Relaxed structures: NaNbO2

The crystal structure of NaNbO2 was changed from P3m1 to P63/mmc or R-3m. The composition was held, and the atoms and the lattice relaxed within each structure's symmetry.

NaNbO2 (R-3m), unstable to distortion according to a learned potential, relaxed in PBE (GPAW):
{"group": "R-3m", "cell": {"a": 2.956, "c": 17.709}, "sites": [["Na", "3b", 0, 0, 0.5], ["Nb", "3a", 0, 0, 0], ["O", "6c", 0, 0, 0.2573]]}
